Relaxed structures: CuTaO3

The amount of S in CuTaO3 was varied, by putting it in place of one O atom (next to 1 Cu and 2 Ta) in cells of 40 and 20 atoms. In each cell the atoms and the lattice relaxed.

CuTaO3 (C2/m), relaxed in PBEsol0+SOC:
{"group": "C2/m", "cell": {"a": 9.471, "b": 8.479, "c": 6.802, "beta": 91.26}, "sites": [["Cu", "4g", 0, 0.163, 0], ["Cu", "4i", 0.2224, 0, 0.7937], ["O", "4i", 0.1298, 0, 0.5551], ["O", "4i", 0.1905, 0.5, 0.9712], ["O", "8j", 0.0911, 0.1626, 0.2449], ["O", "8j", 0.1331, 0.3383, 0.6065], ["Ta", "4h", 0, 0.2, 0.5], ["Ta", "4i", 0.2474, 0, 0.2751]]}

S substituting for O (next to 1 Cu and 2 Ta) in CuTaO3 (C2/m), 4.17% S, relaxed in HSE06:
40
Lattice="0.016 8.525 0.0587 4.6706 -4.2988 -6.8917 -5.004 -4.3164 -7.154" pbc="T T T"
Cu -0.329 -1.421 -13.98
Cu -0.444 -6.969 -13.854
O -1.131 -1.426 -12.274
O -1.225 -7.151 -12.185
O 0.999 -5.712 -11.202
O 1.07 -2.916 -11.249
O 1.01 -0.068 -10.864
Ta -0.261 -1.815 -10.5
Ta -0.2 1.58 -10.456
O -1.5 -0.168 -10.122
O -1.403 -3.133 -9.892
O -1.525 -5.837 -9.757
Ta -2.617 -4.442 -9.028
Ta 2.158 -0.122 -8.926
S -3.933 -2.34 -8.653
O 0.63 -1.49 -8.747
O 0.68 1.261 -8.705
Cu -2.439 -0.284 -8.488
Cu 2.588 -4.155 -8.358
O -2.036 4.044 -7.274
O 2.677 -0.233 -7.21
Cu -0.175 -1.491 -6.999
Cu -0.171 1.315 -7.046
O -3.044 0.008 -6.772
O 1.886 -4.102 -6.693
Cu -2.814 4.153 -5.634
Cu 1.982 -0.098 -5.526
O -0.996 1.333 -5.369
O -0.967 -1.423 -5.249
Ta -2.509 -0.038 -5.08
Ta 2.37 4.263 -4.911
O 1.152 2.831 -4.41
O 1.174 5.589 -4.067
O 1.162 0.008 -3.838
Ta -0.118 1.696 -3.669
Ta -0.109 -1.725 -3.486
O -1.323 0.018 -3.16
O -1.395 2.877 -2.96
O -1.349 5.634 -2.687
O 0.789 7.213 -1.656

S substituting for O (next to 1 Cu and 2 Ta) in CuTaO3 (C2/m), 4.17% S, relaxed in PBEsol:
40
Lattice="0.0203 8.5223 0.0823 4.7444 -4.315 -6.8214 -4.8851 -4.3391 -6.944" pbc="T T T"
Cu -0.135 -1.345 -13.674
Cu -0.17 -7.285 -13.625
O -1.076 -7.195 -12.009
O -1 -1.479 -12.038
O 1.137 -5.702 -11.03
O 1.234 -2.916 -11.022
O 1.14 -0.095 -10.654
Ta -0.131 -1.849 -10.258
Ta -0.043 1.572 -10.264
O -1.356 -0.205 -9.879
O -1.237 -3.199 -9.652
O -1.396 -5.874 -9.569
Ta -2.456 -4.493 -8.767
Ta 2.298 -0.141 -8.722
O 0.77 -1.51 -8.515
O 0.823 1.253 -8.5
S -3.671 -2.338 -8.363
Cu -2.25 -0.319 -8.253
Cu 2.784 -4.156 -8.2
O 2.836 -0.234 -6.999
O -1.831 3.948 -6.984
Cu -0.049 1.185 -6.878
Cu -0.098 -1.379 -6.849
O 1.857 -4.109 -6.681
O -3.053 0.111 -6.678
Cu -2.819 4.111 -5.493
Cu 1.966 -0.112 -5.436
O -0.924 1.336 -5.263
O -0.948 -1.427 -5.174
Ta -2.457 0.001 -4.989
Ta 2.388 4.248 -4.87
O 1.196 2.82 -4.323
O 1.225 5.572 -4
O 1.202 -0.016 -3.761
Ta -0.057 1.683 -3.533
Ta -0.066 -1.743 -3.425
O -1.259 0.003 -3.062
O -1.341 2.858 -2.818
O -1.301 5.615 -2.59
O 0.834 7.176 -1.569

S substituting for O (next to 1 Cu and 2 Ta) in CuTaO3 (C2/m), 4.17% S, relaxed in r2SCAN:
40
Lattice="0.0375 8.5144 0.0802 4.7821 -4.2995 -6.8518 -4.8415 -4.3436 -6.905" pbc="T T T"
Cu -0.038 -1.375 -13.663
Cu -0.126 -7.235 -13.616
O -1.038 -7.192 -11.997
O -0.936 -1.477 -12.026
O 1.186 -5.691 -11.053
O 1.297 -2.908 -11.025
O 1.215 -0.089 -10.664
Ta 0.042 1.569 -10.273
Ta -0.063 -1.848 -10.244
O -1.277 -0.206 -9.863
O -1.327 -5.883 -9.551
O -1.157 -3.197 -9.621
Ta -2.367 -4.503 -8.73
Ta 2.386 -0.132 -8.721
O 0.86 -1.501 -8.513
O 0.911 1.258 -8.503
S -3.62 -2.37 -8.314
Cu 2.763 -4.161 -8.236
Cu -2.19 -0.245 -8.236
O 2.938 -0.24 -7.008
O -1.721 3.918 -6.958
Cu -0.01 1.216 -6.888
Cu -0.041 -1.398 -6.841
O 1.841 -4.108 -6.7
O -3.043 0.139 -6.665
Cu -2.711 4.086 -5.451
Cu 2.057 -0.115 -5.434
O -0.907 1.33 -5.263
O -0.932 -1.424 -5.167
Ta -2.443 -0.002 -4.986
Ta 2.402 4.245 -4.9
O 1.223 2.813 -4.339
O 1.248 5.566 -4.008
O 1.227 -0.015 -3.774
Ta -0.031 1.684 -3.544
Ta -0.046 -1.737 -3.413
O -1.235 0.009 -3.047
O -1.305 2.865 -2.823
O -1.257 5.617 -2.566
O 0.889 7.176 -1.567

S substituting for O (next to 1 Cu and 2 Ta) in CuTaO3 (C2/m), 4.17% S, relaxed in PBEsol0+SOC:
40
Lattice="0.0307 8.4467 0.0827 4.6789 -4.271 -6.8388 -4.8978 -4.3066 -7.0097" pbc="T T T"
Cu -0.201 -1.419 -13.756
O -1.031 -1.447 -12.095
O -1.14 -7.11 -12.039
O 1.075 -5.677 -11.077
O 1.165 -2.906 -11.088
O 1.094 -0.101 -10.7
Ta -0.173 -1.834 -10.33
Ta -0.094 1.538 -10.304
O -1.39 -0.197 -9.957
O -1.296 -3.154 -9.725
O -1.436 -5.83 -9.608
Ta -2.498 -4.449 -8.845
Ta 2.234 -0.156 -8.771
O 0.713 -1.507 -8.589
O 0.776 1.225 -8.556
S -3.77 -2.342 -8.465
Cu 2.629 -4.119 -8.281
Cu -2.329 -0.284 -8.349
O 2.77 -0.283 -7.066
O -1.887 3.943 -7.077
Cu -0.119 -1.472 -6.888
Cu -0.1 1.26 -6.935
O 1.856 -4.049 -6.671
Cu 4.567 -2.671 -6.67
O -3.021 0.051 -6.694
Cu -2.728 4.07 -5.491
Cu 2.013 -0.133 -5.433
O -0.947 1.311 -5.297
O -0.937 -1.421 -5.184
Ta -2.455 -0.037 -5.018
Ta 2.375 4.222 -4.876
O 1.182 2.79 -4.363
O 1.204 5.524 -3.996
O 1.184 -0.01 -3.777
Ta -0.074 1.667 -3.601
Ta -0.087 -1.724 -3.426
O -1.276 0.005 -3.103
O -1.347 2.833 -2.882
O -1.3 5.565 -2.598
O 0.821 7.134 -1.588

S substituting for O (next to 1 Cu and 2 Ta) in CuTaO3 (C2/m), 8.33% S, relaxed in HSE06:
20
Lattice="4.8852 -4.2269 0.0959 4.892 4.2347 0.1366 0.1374 0.0306 7.0354" pbc="T T T"
Cu 4.866 2.889 0.139
Cu 4.744 -2.625 0.207
O 6.942 0.167 0.444
Cu 2.163 -0.109 1.472
O 3.942 -2.802 1.867
O 4.06 2.872 1.877
Ta 7.394 0.013 2.158
O 6.17 -1.397 2.717
O 6.251 1.378 2.958
O 1.32 0.034 3.166
Ta 4.951 -2.565 3.501
Ta 4.92 2.509 3.648
O 8.585 -0.032 4.1
O 3.625 -1.442 4.248
O 3.783 1.235 4.332
Ta 2.544 -0.137 5.13
O 5.805 2.932 5.426
S 6.17 -2.236 5.642
Cu 7.709 -0.058 5.771
O 3.064 -0.275 6.84

S substituting for O (next to 1 Cu and 2 Ta) in CuTaO3 (C2/m), 8.33% S, relaxed in PBEsol:
20
Lattice="4.8606 -4.2357 0.0092 4.8502 4.2253 0.0803 0.0368 0.0571 6.8643" pbc="T T T"
Cu 4.825 -2.896 0.088
Cu 4.802 2.99 0.079
O 6.753 0.249 0.244
Cu 2.03 -0.105 1.393
O 3.912 -2.811 1.694
O 3.937 2.872 1.737
Ta 7.275 0.05 1.953
O 6.072 -1.361 2.555
O 6.182 1.411 2.791
O 1.257 0.042 3.078
Ta 4.88 -2.546 3.366
Ta 4.82 2.513 3.492
O 8.47 -0.041 3.894
O 3.536 -1.451 4.117
O 3.716 1.205 4.175
Ta 2.472 -0.126 5.011
O 5.69 2.929 5.273
S 6.167 -2.187 5.458
Cu 7.632 -0.061 5.548
O 3.01 -0.265 6.73

S substituting for O (next to 1 Cu and 2 Ta) in CuTaO3 (C2/m), 8.33% S, relaxed in r2SCAN:
20
Lattice="4.8467 -4.2118 -0.0158 4.8782 4.2498 0.0564 0.0025 0.0581 6.8736" pbc="T T T"
Cu 4.742 -2.828 0.046
Cu 4.839 2.994 0.065
O 6.736 0.303 0.211
Cu 2.087 -0.127 1.397
O 3.855 -2.792 1.676
O 3.941 2.895 1.729
Ta 7.256 0.082 1.913
O 6.054 -1.338 2.502
O 6.167 1.431 2.777
O 1.242 0.046 3.062
Ta 4.867 -2.522 3.312
Ta 4.817 2.537 3.497
O 8.471 0.01 3.864
O 3.521 -1.429 4.074
O 3.715 1.235 4.19
Ta 2.481 -0.124 5.013
O 5.723 2.961 5.256
S 6.11 -2.192 5.444
Cu 7.615 0.054 5.519
O 3.032 -0.292 6.721

S substituting for O (next to 1 Cu and 2 Ta) in CuTaO3 (C2/m), 8.33% S, relaxed in PBEsol0+SOC:
20
Lattice="4.8275 -4.1795 0.0326 4.8453 4.2012 0.1028 0.0689 0.0556 6.9148" pbc="T T T"
Cu 4.682 -2.606 0.122
Cu 4.811 2.9 0.106
O 6.794 0.239 0.315
Cu 2.131 -0.131 1.45
O 3.864 -2.748 1.758
O 3.981 2.866 1.794
Ta 7.275 0.048 2.014
O 6.072 -1.361 2.584
O 6.163 1.389 2.857
O 1.278 0.038 3.109
Ta 4.871 -2.522 3.385
Ta 4.831 2.5 3.556
O 8.46 -0.006 3.944
O 3.544 -1.424 4.146
O 3.711 1.223 4.237
Ta 2.486 -0.132 5.051
O 5.703 2.924 5.32
S 6.1 -2.178 5.504
Cu 7.574 -0.009 5.584
O 3.02 -0.29 6.751
